Relaxed structures: BaO2

In BaO2, one Ba atom in 8 was replaced by Ti, Gd or Er. All runs used one cell of 24 atoms, in which the atoms and the lattice relaxed.

BaO2 (I4/mmm), relaxed in LDA+U (SIESTA):
{"group": "I4/mmm", "cell": {"a": 3.748, "c": 6.686}, "sites": [["Ba", "2a", 0, 0, 0], ["O", "4e", 0, 0, 0.3899]]}

Ti substituting for Ba in BaO2 (I4/mmm), 1 in 8, relaxed in PBEsol (our DFT code):
24
Lattice="-0.1283 -7.5526 0.1756 -7.5526 -0.1283 0.1756 -3.5471 3.8772 -6.6913" pbc="T T T"
Ba -3.827 0.397 -6.553
Ba -7.029 3.598 -6.553
Ti -3.515 -3.513 -6.128
O -6.03 1.396 -5.953
O -5.009 -2.128 -5.848
O -9.554 2.416 -5.848
O -9.524 -2.099 -5.644
O -3.98 -3.979 -4.161
O -7.603 -0.177 -4.111
O -3.636 0.015 -3.931
O -7.538 -3.763 -3.756
Ba -5.676 1.75 -3.466
Ba -5.619 -1.855 -3.115
Ba -9.278 -1.853 -2.953
Ba -9.409 -5.746 -2.939
O -3.665 -3.664 -2.756
O -7.473 -0.047 -2.661
O -3.688 0.112 -2.467
O -7.441 -3.815 -2.291
O -0.816 -0.815 -0.633
O -1.995 -5.551 -0.444
O -5.553 -1.994 -0.444
O -6.382 -6.381 -0.303
Ba -4.111 -4.109 0.12

Ti substituting for Ba in BaO2 (I4/mmm), 1 in 8, relaxed in r2SCAN (our DFT code):
24
Lattice="-0.1304 -7.6175 0.1773 -7.6175 -0.1304 0.1773 -3.5774 3.9098 -6.7695" pbc="T T T"
Ba -3.858 0.392 -6.623
Ba -7.096 3.63 -6.623
Ti -3.539 -3.538 -6.202
O -6.09 1.398 -6.025
O -5.04 -2.145 -5.921
O -9.633 2.449 -5.921
O -9.614 -2.126 -5.714
O -4 -3.999 -4.212
O -7.69 -0.201 -4.162
O -3.664 0.016 -3.972
O -7.603 -3.793 -3.795
Ba -5.718 1.77 -3.512
Ba -5.666 -1.868 -3.156
Ba -9.487 -5.795 -2.979
Ba -9.361 -1.873 -2.972
O -3.714 -3.713 -2.784
O -7.532 -0.043 -2.709
O -3.719 0.112 -2.498
O -7.507 -3.848 -2.321
O -0.81 -0.808 -0.617
O -2.004 -5.613 -0.452
O -5.614 -2.003 -0.452
O -6.44 -6.439 -0.308
Ba -4.147 -4.146 0.113

Ti substituting for Ba in BaO2 (I4/mmm), 1 in 8, relaxed in HSE06 (our DFT code):
24
Lattice="-0.1415 -7.6265 0.168 -7.6265 -0.1415 0.168 -3.5844 3.9006 -6.7866" pbc="T T T"
Ba -3.89 0.38 -6.643
Ba -7.107 3.597 -6.643
Ti -3.565 -3.563 -6.222
O -5.061 -2.165 -5.961
O -6.106 1.381 -6.033
O -9.651 2.425 -5.961
O -9.654 -2.167 -5.743
O -4.03 -4.029 -4.25
O -7.71 -0.224 -4.177
O -3.667 0.011 -3.973
O -7.617 -3.807 -3.805
Ba -5.726 1.76 -3.538
Ba -5.676 -1.89 -3.171
Ba -9.518 -5.816 -3.003
Ba -9.359 -1.873 -3.004
O -3.689 -3.687 -2.87
O -7.527 -0.041 -2.754
O -3.729 0.102 -2.521
O -7.526 -3.869 -2.353
O -0.807 -0.805 -0.605
O -2.035 -5.612 -0.438
O -5.613 -2.034 -0.438
O -6.467 -6.466 -0.297
Ba -4.152 -4.151 0.14

Ti substituting for Ba in BaO2 (I4/mmm), 1 in 8, relaxed in LDA+U (SIESTA):
24
Lattice="-0.1167 -7.4921 0.1833 -7.4921 -0.1167 0.1833 -3.5155 3.8599 -6.6053" pbc="T T T"
Ba -3.771 0.398 -6.462
Ba -6.979 3.606 -6.462
Ti -3.463 -3.462 -6.045
O -5.979 1.398 -5.881
O -4.952 -2.088 -5.759
O -9.465 2.425 -5.759
O -9.438 -2.061 -5.55
O -3.936 -3.934 -4.083
O -7.533 -0.157 -4.041
O -3.599 0.021 -3.891
O -7.473 -3.714 -3.708
Ba -5.626 1.751 -3.405
Ba -5.566 -1.817 -3.072
Ba -9.311 -5.682 -2.888
Ba -9.213 -1.836 -2.872
O -3.646 -3.645 -2.666
O -7.416 -0.039 -2.58
O -3.653 0.128 -2.425
O -7.365 -3.768 -2.242
O -0.831 -0.829 -0.627
O -1.965 -5.51 -0.448
O -5.511 -1.964 -0.448
O -6.295 -6.294 -0.321
Ba -4.09 -4.088 0.099

Gd substituting for Ba in BaO2 (I4/mmm), 1 in 8, spin-polarized, relaxed in PBEsol (our DFT code):
24
Lattice="-0.0091 -7.5824 0.0232 -7.5824 -0.0091 -0.0223 -3.8071 3.8079 -6.6717" pbc="T T T"
Ba -3.94 0.019 -6.656
Ba -7.445 3.801 -6.68
Gd -11.138 -3.796 -6.618
Ba -7.938 0.003 -6.606
O -5.281 -2.256 -6.153
O -5.991 1.625 -6.087
O -9.615 2.096 -5.97
O -9.558 -2.106 -5.893
O -4.082 -3.987 -4.495
O -7.593 -3.756 -4.052
O -3.749 -0.011 -4.069
O -7.571 -0.01 -3.942
Ba -5.547 -2.018 -3.38
Ba -5.693 1.891 -3.367
Ba -2.02 -5.544 -3.28
Ba -1.857 -1.852 -3.218
O -7.549 -3.773 -2.588
O -3.793 0.016 -2.605
O -7.787 0.126 -2.485
O -3.709 -3.644 -2.351
O -5.778 -1.723 -0.764
O -5.899 -5.857 -0.68
O -2.172 -5.387 -0.588
O -1.45 -1.519 -0.502

Gd substituting for Ba in BaO2 (I4/mmm), 1 in 8, spin-polarized, relaxed in HSE06 (our DFT code):
24
Lattice="-0.0037 -7.6427 0.0325 -7.6494 -0.0037 -0.033 -3.8526 3.8488 -6.7976" pbc="T T T"
Gd -11.24 -3.817 -6.667
Ba -8.019 0.013 -6.731
O -5.344 -2.257 -6.273
O -6.047 1.665 -6.229
O -9.713 2.096 -6.099
O -9.627 -2.116 -6.024
O -4.09 -4.008 -4.524
O -7.669 -3.782 -4.111
O -7.628 -0.018 -4.06
O -3.79 -0.011 -4.132
Ba -5.596 -2.032 -3.447
Ba -5.772 1.896 -3.45
Ba -2.048 -5.576 -3.331
Ba -9.507 -1.843 -3.31
O -7.616 -3.786 -2.657
O -3.839 0.029 -2.678
O -7.85 0.155 -2.619
O -3.73 -3.647 -2.382
O -5.84 -1.705 -0.756
O -5.991 -5.903 -0.668
O -2.184 -5.454 -0.578
O -1.452 -1.52 -0.497
Ba -0.154 -3.822 0.011
Ba -3.664 -0.011 -0.022
